Crystal record: K2InAsI6 (R3)

K2InAsI6 was modelled from Rb2InBiI6 (R3) by replacing Rb by K, then replacing Bi by As.

How was it computed?
The geometry is from HSE06 (VASP, 450 eV cutoff) under symmetry constraints. Values from r2SCAN (VASP) and the machine-learned potential PET-OMAD-S follow a separate relaxation.

Computing times, on virtual CPUs of a shared Intel Xeon server
Method | k-points | One run
HSE06 (VASP) | 2×2×2 | 4.2 min on 4 CPUs
r2SCAN (VASP) | 4×4×4 | 4 min on 2 CPUs
rSCAN (VASP) | 4×4×4 | 8.6 min on 1 CPU
revM06 (VASP) | 2×2×2 | 2.9 min on 4 CPUs
PET-OMAD-S | n/a | under 1 s on 1 CPU
One run is the wall time to compute the 10-atom cell from scratch, at fixed geometry with those k-points, plus any analysis of its bands, orbitals and charges, which differs between methods. Semilocal runs correct the energies, forces and stresses of HSE06 (VASP) for a coarse k-mesh, and a single run's time leaves them out.

Spin-orbit coupling is left out of the properties listed below, though the crystal holds I. The formation energy's elemental references include the I2 molecule. The HSE06 k-mesh is coarse, which can put its gap about 0.05 eV off.

Where are the atoms?
data_K2InAsI6
_symmetry_space_group_name_H-M 'R3'
_symmetry_Int_Tables_number 146
_cell_length_a 8.414
_cell_length_b 8.414
_cell_length_c 21.431
_cell_angle_alpha 90
_cell_angle_beta 90
_cell_angle_gamma 120
loop_
_atom_site_label
_atom_site_fract_x
_atom_site_fract_y
_atom_site_fract_z
K1 0 0 0.0009
K2 0 0 0.4962
In1 0 0 0.2143
I1 0.359 0.0983 0.118
I2 0.2678 0.3615 0.2953
As1 0 0 0.7101

What does the calculation predict?
Band gap (eV): HSE06 gives 0.99, r2SCAN gives 0.45
Formation energy (eV/atom): HSE06 gives −0.884, r2SCAN gives −0.991, PET-OMAD-S gives −0.877
Volume per atom (Å³): HSE06 gives 43.79, r2SCAN gives 43.03, PET-OMAD-S gives 40.72
Bulk modulus (GPa): PET-OMAD-S gives 13

In HSE06 the gap is direct; the valence edge is mainly I p and In s; the conduction edge is mainly As p and I p. revM06 typically makes a semiconductor's gap 1.3 eV too wide. The hybrid revM06 in the program VASP disagrees on the band gap, giving 2.25 eV. PBEsol in the program VASP disagrees on the band gap, giving 0.15 eV.

What is known of its stability?
At 0 K, PET-OMAD-S finds no imaginary vibration in a supercell of 80 atoms.